Relaxed structures: HfWO5

In HfWO5, every Hf atom was replaced by Nb, Mo or Sn. Each began in the structure of HfWO5, and the atoms and the lattice relaxed within its symmetry.

MoWO5 (I4mm), held on the lattice of HfWO5, relaxed in PBE (VASP):
{"group": "I4mm", "cell": {"a": 5.322, "c": 9.676}, "sites": [["Mo", "2a", 0, 0, 0.7992], ["O", "2a", 0, 0, 0.0013], ["O", "8c", 0.2479, 0.2479, 0.2504], ["W", "2a", 0, 0, 0.1977]]}
